Crystal record: Cd3Zn2S4Se (Imm2)

The starting structure is that of CdS (Fm-3m), with 1/5 of the S replaced by Se and 2/5 of the Cd replaced by Zn in one ordered arrangement.

Structure relaxed by r2SCAN in the program VASP. Also run on that structure: the hybrid HSE06 (VASP). Relaxed separately: PBEsol (VASP).

Computing times, on virtual CPUs of a shared Intel Xeon server
Method | k-points | One run
r2SCAN (VASP) | 8×8×8 | not given
r2SCAN (GPAW) | 8×8×8 | 26 min on 8 CPUs
PBEsol (VASP) | 8×8×8 | not given
HSE06 (VASP) | 5×5×5 | not given
One run is the wall time to compute the 10-atom cell from scratch, at fixed geometry with those k-points, plus any analysis of its bands, orbitals and charges, which differs between methods.

A machine-learned potential finds that this structure, once disturbed, distorts and gains at least 101 meV per atom. The formation energy's elemental references include the S8 molecule. The density of states is a broadened average over interpolated bands, and can be 20% or more from the value at the Fermi level itself.

The crystal is orthorhombic (Imm2). Its primitive cell in JSON:
{"lattice_angstrom": [[-3.7652, 0.0, 0.0], [0.0, 5.4071, 0.0], [1.8826, -2.7036, -9.493]], "species": ["S", "S", "S", "S", "Zn", "Zn", "Se", "Cd", "Cd", "Cd"], "fractional": [[0.8014, 0.3014, 0.6028], [0.3998, 0.8998, 0.7995], [0.2123, 0.7123, 0.4245], [0.0002, 0.5002, 0.0003], [0.9902, 0.9902, 0.9805], [0.7998, 0.7998, 0.5995], [0.591, 0.091, 0.182], [0.6015, 0.6015, 0.2031], [0.4012, 0.4012, 0.8023], [0.2027, 0.2027, 0.4055]]}

At 0 K, the machine-learned potential PET-MAD-S 1.6 finds it unstable, with imaginary vibration at the zone centre (down to 128i cm⁻¹).

Property | r2SCAN | HSE06 | PBEsol
Band gap (eV) | 0.08 | 0.56 | 0.00
Formation energy (eV/atom) | −0.637 | n/a | −0.484
Volume per atom (Å³) | 19.33 | n/a | 18.77
Density of states at E_F (states/eV per atom) | n/a | n/a | 0.19